Relaxed structures: BaMg2Bi2

In BaMg2Bi2, one Ba atom in 6 was replaced by K, Cs or La. All runs used one cell of 30 atoms, in which the atoms and the lattice relaxed.

BaMg2Bi2 (P-3m1), relaxed in PBE (VASP):
{"group": "P-3m1", "cell": {"a": 4.914, "c": 8.311}, "sites": [["Ba", "1a", 0, 0, 0], ["Bi", "2d", "1/3", "2/3", 0.7365], ["Mg", "2d", "1/3", "2/3", 0.3779]]}

K substituting for Ba in BaMg2Bi2 (P-3m1), 1 in 6, relaxed in PBE (VASP):
{"group": "P-31m", "cell": {"a": 8.488, "c": 16.693}, "sites": [["Ba", "1b", 0, 0, 0.5], ["Ba", "2c", "1/3", "2/3", 0], ["Ba", "2d", "1/3", "2/3", 0.5], ["Bi", "6k", 0, 0.3325, 0.6312], ["Bi", "6k", 0, 0.3334, 0.1327], ["K", "1a", 0, 0, 0], ["Mg", "6k", 0, 0.3338, 0.8114], ["Mg", "6k", 0, 0.3347, 0.31]]}

Cs substituting for Ba in BaMg2Bi2 (P-3m1), 1 in 6, relaxed in PBE (VASP):
{"group": "P-31m", "cell": {"a": 8.512, "c": 16.867}, "sites": [["Ba", "1b", 0, 0, 0.5], ["Ba", "2c", "1/3", "2/3", 0], ["Ba", "2d", "1/3", "2/3", 0.5], ["Bi", "6k", 0, 0.331, 0.6296], ["Bi", "6k", 0, 0.3403, 0.1372], ["Cs", "1a", 0, 0, 0], ["Mg", "6k", 0, 0.3299, 0.808], ["Mg", "6k", 0, 0.3371, 0.3125]]}

La substituting for Ba in BaMg2Bi2 (P-3m1), 1 in 6, relaxed in PBE (VASP):
{"group": "P-31m", "cell": {"a": 8.541, "c": 16.317}, "sites": [["Ba", "1b", 0, 0, 0.5], ["Ba", "2c", "1/3", "2/3", 0], ["Ba", "2d", "1/3", "2/3", 0.5], ["Bi", "6k", 0, 0.3225, 0.1257], ["Bi", "6k", 0, 0.3356, 0.6342], ["La", "1a", 0, 0, 0], ["Mg", "6k", 0, 0.3291, 0.3097], ["Mg", "6k", 0, 0.337, 0.816]]}
